Relaxed structures: W4Se5Te3

A uniaxial stress strained W4Se5Te3 along [1-100]. Positive strain is tensile. The atoms and the rest of the lattice relaxed, so that the only stress is the imposed one.

W4Se5Te3 (P3m1), relaxed in r2SCAN+rVV10:
{"group": "P3m1", "cell": {"a": 3.384, "c": 27.131}, "sites": [["Se", "1b", "1/3", "2/3", 0.3086], ["Se", "1c", "2/3", "1/3", 0.0694], ["Se", "1c", "2/3", "1/3", 0.19], ["Se", "1c", "2/3", "1/3", 0.5624], ["Se", "1c", "2/3", "1/3", 0.683], ["Te", "1b", "1/3", "2/3", 0.4374], ["Te", "1b", "1/3", "2/3", 0.8075], ["Te", "1b", "1/3", "2/3", 0.9448], ["W", "1b", "1/3", "2/3", 0.1297], ["W", "1b", "1/3", "2/3", 0.6227], ["W", "1c", "2/3", "1/3", 0.3684], ["W", "1c", "2/3", "1/3", 0.8761]]}

W4Se5Te3 (P3m1), +1% uniaxial strain along [1-100], relaxed in r2SCAN+rVV10:
{"group": "Cm", "cell": {"a": 5.92, "b": 3.378, "c": 27.082, "beta": 90.0}, "sites": [["Se", "2a", 0.1656, 0.5, 0.3087], ["Se", "2a", 0.3341, 0, 0.0694], ["Se", "2a", 0.3341, 0, 0.1899], ["Se", "2a", 0.3344, 0, 0.5624], ["Se", "2a", 0.3344, 0, 0.683], ["Te", "2a", 0.1657, 0.5, 0.8076], ["Te", "2a", 0.1657, 0.5, 0.9447], ["Te", "2a", 0.1657, 0.5, 0.4373], ["W", "2a", 0.1668, 0.5, 0.1297], ["W", "2a", 0.1671, 0.5, 0.6227], ["W", "2a", 0.3331, 0, 0.3684], ["W", "2a", 0.3333, 0, 0.8761]]}

W4Se5Te3 (P3m1), +1% uniaxial strain along [1-100], relaxed in rVV10:
{"group": "Cm", "cell": {"a": 6.017, "b": 3.433, "c": 27.149, "beta": 90.0}, "sites": [["Se", "2a", 0.1656, 0.5, 0.3076], ["Se", "2a", 0.3341, 0, 0.0686], ["Se", "2a", 0.3342, 0, 0.191], ["Se", "2a", 0.3347, 0, 0.5614], ["Se", "2a", 0.3347, 0, 0.6838], ["Te", "2a", 0.1654, 0.5, 0.8066], ["Te", "2a", 0.1655, 0.5, 0.9458], ["Te", "2a", 0.1656, 0.5, 0.4382], ["W", "2a", 0.1668, 0.5, 0.1298], ["W", "2a", 0.1673, 0.5, 0.6226], ["W", "2a", 0.3331, 0, 0.8762], ["W", "2a", 0.3331, 0, 0.3683]]}

W4Se5Te3 (P3m1), +2% uniaxial strain along [1-100], relaxed in r2SCAN+rVV10:
{"group": "Cm", "cell": {"a": 5.979, "b": 3.372, "c": 27.031, "beta": 90.0}, "sites": [["Se", "2a", 0.1643, 0.5, 0.3088], ["Se", "2a", 0.3353, 0, 0.0694], ["Se", "2a", 0.3353, 0, 0.1899], ["Se", "2a", 0.3353, 0, 0.5625], ["Se", "2a", 0.3354, 0, 0.6829], ["Te", "2a", 0.1644, 0.5, 0.4373], ["Te", "2a", 0.1647, 0.5, 0.8077], ["Te", "2a", 0.1647, 0.5, 0.9446], ["W", "2a", 0.1674, 0.5, 0.1296], ["W", "2a", 0.1674, 0.5, 0.6227], ["W", "2a", 0.3326, 0, 0.3685], ["W", "2a", 0.3332, 0, 0.8761]]}

W4Se5Te3 (P3m1), +2% uniaxial strain along [1-100], relaxed in rVV10:
{"group": "Cm", "cell": {"a": 6.077, "b": 3.428, "c": 27.089, "beta": 90.01}, "sites": [["Se", "2a", 0.1641, 0.5, 0.3077], ["Se", "2a", 0.3356, 0, 0.0687], ["Se", "2a", 0.3356, 0, 0.1909], ["Se", "2a", 0.3357, 0, 0.5615], ["Se", "2a", 0.3357, 0, 0.6838], ["Te", "2a", 0.1642, 0.5, 0.4382], ["Te", "2a", 0.1642, 0.5, 0.8067], ["Te", "2a", 0.1643, 0.5, 0.9457], ["W", "2a", 0.1676, 0.5, 0.1298], ["W", "2a", 0.1677, 0.5, 0.6226], ["W", "2a", 0.3325, 0, 0.3683], ["W", "2a", 0.3328, 0, 0.8762]]}

W4Se5Te3 (P3m1), +3% uniaxial strain along [1-100], relaxed in r2SCAN+rVV10:
{"group": "Cm", "cell": {"a": 6.037, "b": 3.367, "c": 26.975, "beta": 90.0}, "sites": [["Se", "2a", 0.1632, 0.5, 0.3088], ["Se", "2a", 0.3362, 0, 0.5625], ["Se", "2a", 0.3362, 0, 0.6829], ["Se", "2a", 0.3364, 0, 0.0695], ["Se", "2a", 0.3364, 0, 0.1898], ["Te", "2a", 0.1633, 0.5, 0.4372], ["Te", "2a", 0.1637, 0.5, 0.8078], ["Te", "2a", 0.1637, 0.5, 0.9446], ["W", "2a", 0.1677, 0.5, 0.6227], ["W", "2a", 0.1679, 0.5, 0.1296], ["W", "2a", 0.3322, 0, 0.3685], ["W", "2a", 0.3331, 0, 0.8762]]}

W4Se5Te3 (P3m1), +3% uniaxial strain along [1-100], relaxed in rVV10:
{"group": "Cm", "cell": {"a": 6.137, "b": 3.422, "c": 27.028, "beta": 90.01}, "sites": [["Se", "2a", 0.1629, 0.5, 0.3077], ["Se", "2a", 0.3365, 0, 0.5615], ["Se", "2a", 0.3366, 0, 0.6838], ["Se", "2a", 0.3368, 0, 0.0687], ["Se", "2a", 0.3368, 0, 0.1909], ["Te", "2a", 0.163, 0.5, 0.4381], ["Te", "2a", 0.1632, 0.5, 0.8068], ["Te", "2a", 0.1633, 0.5, 0.9456], ["W", "2a", 0.168, 0.5, 0.6226], ["W", "2a", 0.1682, 0.5, 0.1298], ["W", "2a", 0.332, 0, 0.3683], ["W", "2a", 0.3327, 0, 0.8762]]}

W4Se5Te3 (P3m1), +3% uniaxial strain along [1-100], other dimensions held, relaxed in r2SCAN+rVV10:
{"group": "Cm", "cell": {"a": 6.037, "b": 3.384, "c": 27.13, "beta": 90.0}, "sites": [["Se", "2a", 0.1633, 0.5, 0.6908], ["Se", "2a", 0.3357, 0, 0.8106], ["Se", "2a", 0.3358, 0, 0.9301], ["Se", "2a", 0.3362, 0, 0.437], ["Se", "2a", 0.3362, 0, 0.3175], ["Te", "2a", 0.1633, 0.5, 0.5633], ["Te", "2a", 0.1644, 0.5, 0.0559], ["Te", "2a", 0.1644, 0.5, 0.1917], ["W", "2a", 0.1675, 0.5, 0.8704], ["W", "2a", 0.168, 0.5, 0.3773], ["W", "2a", 0.3319, 0, 0.6316], ["W", "2a", 0.3333, 0, 0.1238]]}

W4Se5Te3 (P3m1), +3% uniaxial strain along [1-100], other dimensions held, relaxed in rVV10:
{"group": "Cm", "cell": {"a": 6.137, "b": 3.44, "c": 27.204, "beta": 90.0}, "sites": [["Se", "2a", 0.164, 0.5, 0.6918], ["Se", "2a", 0.3356, 0, 0.3167], ["Se", "2a", 0.3356, 0, 0.438], ["Se", "2a", 0.3364, 0, 0.9309], ["Se", "2a", 0.3364, 0, 0.8096], ["Te", "2a", 0.1636, 0.5, 0.1927], ["Te", "2a", 0.1636, 0.5, 0.0549], ["Te", "2a", 0.164, 0.5, 0.5624], ["W", "2a", 0.1673, 0.5, 0.3774], ["W", "2a", 0.1681, 0.5, 0.8702], ["W", "2a", 0.3326, 0, 0.1238], ["W", "2a", 0.3327, 0, 0.6317]]}
